Relaxed structures: NaMg2InSe4

In NaMg2InSe4, one In atom in 5 was replaced by Ga or Pb. All runs used one cell of 40 atoms, in which the atoms and the lattice relaxed.

NaMg2InSe4 (I-42m), relaxed in r2SCAN:
{"group": "I-42m", "cell": {"a": 6.235, "c": 11.638}, "sites": [["In", "2b", 0, 0, 0.5], ["Mg", "4d", 0, 0.5, 0.25], ["Na", "2a", 0, 0, 0], ["Se", "8i", 0.2353, 0.2353, 0.6336]]}

NaMg2InSe4 (I-42m), relaxed in r2SCAN+rVV10:
{"group": "I-42m", "cell": {"a": 6.222, "c": 11.536}, "sites": [["In", "2b", 0, 0, 0.5], ["Mg", "4d", 0, 0.5, 0.25], ["Na", "2a", 0, 0, 0], ["Se", "8i", 0.236, 0.236, 0.6335]]}

Ga substituting for In in NaMg2InSe4 (I-42m), 1 in 5, relaxed in HSE06:
{"group": "I-4", "cell": {"a": 13.964, "c": 11.512}, "sites": [["Ga", "2b", 0, 0, 0.5], ["In", "8g", 0.0991, 0.7015, 0.0011], ["Mg", "2c", 0, 0.5, 0.25], ["Mg", "2d", 0, 0.5, 0.75], ["Mg", "8g", 0.0982, 0.1984, 0.744], ["Mg", "8g", 0.1, 0.1974, 0.2556], ["Na", "2a", 0, 0, 0], ["Na", "8g", 0.1018, 0.7, 0.4977], ["Se", "8g", 0.0407, 0.3443, 0.1376], ["Se", "8g", 0.0443, 0.8666, 0.3767], ["Se", "8g", 0.0526, 0.8413, 0.8648], ["Se", "8g", 0.0589, 0.3539, 0.6305], ["Se", "8g", 0.2394, 0.7498, 0.1358]]}

Ga substituting for In in NaMg2InSe4 (I-42m), 1 in 5, relaxed in PBEsol:
{"group": "I-4", "cell": {"a": 14.0, "c": 11.305}, "sites": [["Ga", "2b", 0, 0, 0.5], ["In", "8g", 0.0993, 0.7017, 0.9986], ["Mg", "2c", 0, 0.5, 0.25], ["Mg", "2d", 0, 0.5, 0.75], ["Mg", "8g", 0.0981, 0.1987, 0.2566], ["Mg", "8g", 0.1, 0.1971, 0.7437], ["Na", "2a", 0, 0, 0], ["Na", "8g", 0.1021, 0.6996, 0.5036], ["Se", "8g", 0.0406, 0.344, 0.8612], ["Se", "8g", 0.0446, 0.8664, 0.6231], ["Se", "8g", 0.0524, 0.8417, 0.1355], ["Se", "8g", 0.0582, 0.3539, 0.37], ["Se", "8g", 0.2401, 0.7503, 0.8637]]}

Ga substituting for In in NaMg2InSe4 (I-42m), 1 in 5, relaxed in r2SCAN:
{"group": "I-4", "cell": {"a": 13.96, "c": 11.462}, "sites": [["Ga", "2b", 0, 0, 0.5], ["In", "8g", 0.0992, 0.7017, 0.0012], ["Mg", "2c", 0, 0.5, 0.25], ["Mg", "2d", 0, 0.5, 0.75], ["Mg", "8g", 0.0981, 0.1985, 0.7437], ["Mg", "8g", 0.1, 0.1973, 0.256], ["Na", "2a", 0, 0, 0], ["Na", "8g", 0.102, 0.6998, 0.497], ["Se", "8g", 0.041, 0.3442, 0.1381], ["Se", "8g", 0.0445, 0.8664, 0.3771], ["Se", "8g", 0.0524, 0.8419, 0.8647], ["Se", "8g", 0.0583, 0.3538, 0.6302], ["Se", "8g", 0.24, 0.7502, 0.136]]}

Ga substituting for In in NaMg2InSe4 (I-42m), 1 in 5, relaxed in r2SCAN+rVV10:
{"group": "I-4", "cell": {"a": 13.942, "c": 11.339}, "sites": [["Ga", "2b", 0, 0, 0.5], ["In", "8g", 0.0994, 0.7018, 0.9986], ["Mg", "2c", 0, 0.5, 0.25], ["Mg", "2d", 0, 0.5, 0.75], ["Mg", "8g", 0.098, 0.1988, 0.2566], ["Mg", "8g", 0.1, 0.197, 0.7436], ["Na", "2a", 0, 0, 0], ["Na", "8g", 0.1021, 0.6996, 0.5041], ["Se", "8g", 0.041, 0.344, 0.8613], ["Se", "8g", 0.0448, 0.8662, 0.6228], ["Se", "8g", 0.0522, 0.8422, 0.1352], ["Se", "8g", 0.0576, 0.3538, 0.3704], ["Se", "8g", 0.2407, 0.7506, 0.8641]]}

Pb substituting for In in NaMg2InSe4 (I-42m), 1 in 5, spin-polarized, relaxed in HSE06:
{"group": "I-4", "cell": {"a": 13.947, "c": 11.83}, "sites": [["In", "8g", 0.1012, 0.6982, 0.9993], ["Mg", "2c", 0, 0.5, 0.25], ["Mg", "2d", 0, 0.5, 0.75], ["Mg", "8g", 0.1003, 0.2025, 0.2439], ["Mg", "8g", 0.1016, 0.2024, 0.7568], ["Na", "2a", 0, 0, 0], ["Na", "8g", 0.0976, 0.7007, 0.501], ["Pb", "2b", 0, 0, 0.5], ["Se", "8g", 0.0405, 0.3497, 0.1295], ["Se", "8g", 0.05, 0.8517, 0.3543], ["Se", "8g", 0.0537, 0.8396, 0.8687], ["Se", "8g", 0.0595, 0.3523, 0.6362], ["Se", "8g", 0.2429, 0.7435, 0.131]]}

Pb substituting for In in NaMg2InSe4 (I-42m), 1 in 5, spin-polarized, relaxed in PBEsol:
{"group": "I-4", "cell": {"a": 13.946, "c": 11.687}, "sites": [["In", "8g", 0.1012, 0.6979, 0.9992], ["Mg", "2c", 0, 0.5, 0.25], ["Mg", "2d", 0, 0.5, 0.75], ["Mg", "8g", 0.1003, 0.2027, 0.2431], ["Mg", "8g", 0.1018, 0.2025, 0.7576], ["Na", "2a", 0, 0, 0], ["Na", "8g", 0.0973, 0.7015, 0.5012], ["Pb", "2b", 0, 0, 0.5], ["Se", "8g", 0.0413, 0.3503, 0.1289], ["Se", "8g", 0.0501, 0.8515, 0.3532], ["Se", "8g", 0.0536, 0.84, 0.8689], ["Se", "8g", 0.059, 0.3519, 0.6367], ["Se", "8g", 0.2432, 0.2567, 0.3691]]}

Pb substituting for In in NaMg2InSe4 (I-42m), 1 in 5, spin-polarized, relaxed in r2SCAN:
{"group": "I-4", "cell": {"a": 13.931, "c": 11.806}, "sites": [["In", "8g", 0.1012, 0.698, 0.9993], ["Mg", "2c", 0, 0.5, 0.25], ["Mg", "2d", 0, 0.5, 0.75], ["Mg", "8g", 0.1003, 0.2025, 0.2436], ["Mg", "8g", 0.1017, 0.2024, 0.7571], ["Na", "2a", 0, 0, 0], ["Na", "8g", 0.0975, 0.7009, 0.5012], ["Pb", "2b", 0, 0, 0.5], ["Se", "8g", 0.0412, 0.3501, 0.1293], ["Se", "8g", 0.0502, 0.8509, 0.3538], ["Se", "8g", 0.0536, 0.8401, 0.8689], ["Se", "8g", 0.059, 0.352, 0.6364], ["Se", "8g", 0.2434, 0.7435, 0.131]]}

Pb substituting for In in NaMg2InSe4 (I-42m), 1 in 5, spin-polarized, relaxed in r2SCAN+rVV10:
{"group": "I-4", "cell": {"a": 13.891, "c": 11.716}, "sites": [["In", "8g", 0.1012, 0.6978, 0.9993], ["Mg", "2c", 0, 0.5, 0.25], ["Mg", "2d", 0, 0.5, 0.75], ["Mg", "8g", 0.1004, 0.2026, 0.2433], ["Mg", "8g", 0.1017, 0.2023, 0.7574], ["Na", "2a", 0, 0, 0], ["Na", "8g", 0.0973, 0.7013, 0.5015], ["Pb", "2b", 0, 0, 0.5], ["Se", "8g", 0.0418, 0.3504, 0.1288], ["Se", "8g", 0.0503, 0.8505, 0.3537], ["Se", "8g", 0.0534, 0.8405, 0.8691], ["Se", "8g", 0.0586, 0.3518, 0.6365], ["Se", "8g", 0.2435, 0.2562, 0.3692]]}
